Relaxed structures: In2PbF4

One point defect at a time was put into a sheet of In2PbF4: Pb-on-In antisite; Pb vacancy. The perfect cell has 28 atoms. Its lattice was held, and the atoms relaxed.

A sheet of In2PbF4, relaxed in r2SCAN:
28
Lattice="8.1497 0 0 0 8.1497 0 0 0 18.7773" pbc="T T F"
In 2.037 2.037 6.478
In 6.112 2.037 6.478
In 2.037 6.112 6.478
In 6.112 6.112 6.478
F 2.037 0 7.864
F 6.112 0 7.864
F 0 2.037 7.864
F 4.075 2.037 7.864
F 2.037 4.075 7.864
F 6.112 4.075 7.864
F 0 6.112 7.864
F 4.075 6.112 7.864
Pb 0 0 9.389
Pb 4.075 0 9.389
Pb 0 4.075 9.389
Pb 4.075 4.075 9.389
F 2.037 0 10.913
F 6.112 0 10.913
F 0 2.037 10.913
F 4.075 2.037 10.913
F 2.037 4.075 10.913
F 6.112 4.075 10.913
F 0 6.112 10.913
F 4.075 6.112 10.913
In 2.037 2.037 12.299
In 6.112 2.037 12.299
In 2.037 6.112 12.299
In 6.112 6.112 12.299

A sheet of In2PbF4, relaxed in PBEsol:
28
Lattice="8.1789 0 0 0 8.1789 0 0 0 18.7773" pbc="T T F"
In 2.045 2.045 6.512
In 6.134 2.045 6.512
In 2.045 6.134 6.512
In 6.134 6.134 6.512
F 2.045 0 7.88
F 6.134 0 7.88
F 0 2.045 7.88
F 4.089 2.045 7.88
F 2.045 4.089 7.88
F 6.134 4.089 7.88
F 0 6.134 7.88
F 4.089 6.134 7.88
Pb 0 0 9.389
Pb 4.089 0 9.389
Pb 0 4.089 9.389
Pb 4.089 4.089 9.389
F 2.045 0 10.897
F 6.134 0 10.897
F 0 2.045 10.897
F 4.089 2.045 10.897
F 2.045 4.089 10.897
F 6.134 4.089 10.897
F 0 6.134 10.897
F 4.089 6.134 10.897
In 2.045 2.045 12.266
In 6.134 2.045 12.266
In 2.045 6.134 12.266
In 6.134 6.134 12.266

A sheet of In2PbF4, relaxed in r2SCAN+rVV10:
28
Lattice="8.0685 0 0 0 8.0685 0 0 0 18.7773" pbc="T T F"
In 2.017 2.017 6.465
In 6.051 2.017 6.465
In 2.017 6.051 6.465
In 6.051 6.051 6.465
F 2.017 0 7.858
F 6.051 0 7.858
F 0 2.017 7.858
F 4.034 2.017 7.858
F 2.017 4.034 7.858
F 6.051 4.034 7.858
F 0 6.051 7.858
F 4.034 6.051 7.858
Pb 0 0 9.389
Pb 4.034 0 9.389
Pb 0 4.034 9.389
Pb 4.034 4.034 9.389
F 2.017 0 10.919
F 6.051 0 10.919
F 0 2.017 10.919
F 4.034 2.017 10.919
F 2.017 4.034 10.919
F 6.051 4.034 10.919
F 0 6.051 10.919
F 4.034 6.051 10.919
In 2.017 2.017 12.313
In 6.051 2.017 12.313
In 2.017 6.051 12.313
In 6.051 6.051 12.313

A neutral Pb-on-In antisite in a sheet of In2PbF4, 28-atom cell, spin-polarized, relaxed in r2SCAN:
28
Lattice="8.1497 0 0 0 8.1497 0 0 0 18.7773" pbc="T T F"
In 2.037 2.037 6.482
In 6.112 2.037 6.47
In 2.037 6.112 6.47
In 6.112 6.112 6.46
F 6.112 0.006 7.842
F 6.112 4.069 7.842
F 0.006 6.112 7.842
F 4.069 6.112 7.842
F 2.037 0.004 7.87
F 0.004 2.037 7.87
F 4.071 2.037 7.87
F 2.037 4.071 7.87
Pb 4.076 4.076 9.382
Pb 8.148 4.076 9.382
Pb 4.076 8.148 9.382
Pb 8.148 8.148 9.382
F 6.112 0.039 10.942
F 2.037 0.079 10.865
F 0.079 2.037 10.865
F 3.996 2.037 10.865
F 2.037 3.996 10.865
F 6.112 4.036 10.942
F 0.039 6.112 10.942
F 4.036 6.112 10.942
Pb 2.037 2.037 12.349
In 6.112 6.112 12.313
In 6.112 2.037 12.366
In 2.037 6.112 12.366

A neutral Pb-on-In antisite in a sheet of In2PbF4, 28-atom cell, spin-polarized, relaxed in PBEsol:
28
Lattice="8.1789 0 0 0 8.1789 0 0 0 18.7773" pbc="T T F"
In 2.045 2.045 6.511
In 6.134 2.045 6.503
In 2.045 6.134 6.503
In 6.134 6.134 6.497
F 2.045 -0.001 7.881
F 6.134 0.001 7.866
F -0.001 2.045 7.881
F 4.09 2.045 7.881
F 2.045 4.09 7.881
F 6.134 4.088 7.866
F 0.001 6.134 7.866
F 4.088 6.134 7.866
Pb 4.092 4.092 9.381
Pb 8.177 4.092 9.381
Pb 4.092 8.177 9.381
Pb 8.177 8.177 9.381
F 6.134 0.036 10.914
F 2.045 0.084 10.863
F 0.084 2.045 10.863
F 4.006 2.045 10.863
F 2.045 4.006 10.863
F 6.134 4.054 10.914
F 0.036 6.134 10.914
F 4.054 6.134 10.914
Pb 2.045 2.045 12.312
In 6.134 2.045 12.336
In 2.045 6.134 12.336
In 6.134 6.134 12.27

A neutral Pb-on-In antisite in a sheet of In2PbF4, 28-atom cell, spin-polarized, relaxed in r2SCAN+rVV10:
28
Lattice="8.0685 0 0 0 8.0685 0 0 0 18.7773" pbc="T T F"
In 6.051 6.051 6.442
In 2.017 2.017 6.471
In 6.051 2.017 6.456
In 2.017 6.051 6.456
F 6.051 0.003 7.834
F 6.051 4.031 7.834
F 0.003 6.051 7.834
F 4.031 6.051 7.834
F 2.017 0.002 7.866
F 0.002 2.017 7.866
F 4.032 2.017 7.866
F 2.017 4.032 7.866
Pb 4.038 4.038 9.381
Pb 8.064 4.038 9.381
Pb 4.038 8.064 9.381
Pb 8.064 8.064 9.381
F 6.051 0.035 10.949
F 2.017 0.068 10.873
F 0.068 2.017 10.873
F 3.967 2.017 10.873
F 2.017 3.967 10.873
F 6.051 3.999 10.949
F 0.035 6.051 10.949
F 3.999 6.051 10.949
In 6.051 6.051 12.33
Pb 2.017 2.017 12.372
In 6.051 2.017 12.372
In 2.017 6.051 12.372

A neutral Pb vacancy in a sheet of In2PbF4, 28-atom cell, spin-polarized, relaxed in PBEsol (doubtful):
27
Lattice="8.1789 0 0 0 8.1789 0 0 0 18.7773" pbc="T T F"
In 1.932 1.923 6.506
In 6.245 6.237 6.506
In 1.902 6.266 6.561
In 6.193 1.976 6.793
F 6.074 0.069 7.728
F 4.206 2.043 7.687
F 8.099 2.095 7.728
F 6.125 3.962 7.687
F 2.02 4.02 7.797
F 4.148 6.148 7.797
F 2.205 0.05 7.899
F 8.118 5.963 7.899
Pb 4.038 4.13 9.226
Pb 0.034 4.13 9.4
Pb 4.038 8.135 9.4
F 4.189 2.087 10.685
F 6.081 3.979 10.685
F 2.087 4.021 10.781
F 4.148 6.081 10.781
F 2.228 0.085 11.06
F 8.083 5.94 11.06
F 5.891 0.083 11.706
F 8.085 2.277 11.706
In 2.144 2.09 12.233
In 5.948 2.22 12.159
In 6.078 6.025 12.233
In 1.942 6.226 12.204

A neutral Pb vacancy in a sheet of In2PbF4, 28-atom cell, spin-polarized, relaxed in r2SCAN+rVV10 (doubtful):
27
Lattice="8.0685 0 0 0 8.0685 0 0 0 18.7773" pbc="T T F"
In 1.916 1.957 6.483
In 1.927 6.131 6.5
In 6.101 6.142 6.483
In 6.081 1.977 6.805
F 5.958 0.07 7.717
F 4.124 2.043 7.742
F 7.988 2.1 7.717
F 6.015 3.934 7.742
F 2.131 0.034 7.753
F 8.024 5.927 7.753
F 2.022 3.995 7.971
F 4.063 6.036 7.971
Pb 0.025 4.138 9.405
Pb 3.987 4.071 9.401
Pb 3.92 8.033 9.405
F 2.022 3.995 10.834
F 4.063 6.036 10.834
F 2.133 0.034 11.059
F 5.956 0.071 11.099
F 4.126 2.044 11.059
F 7.987 2.102 11.099
F 6.014 3.932 11.059
F 8.024 5.926 11.059
In 6.076 1.982 12.004
In 1.919 1.959 12.325
In 1.929 6.129 12.307
In 6.099 6.139 12.325
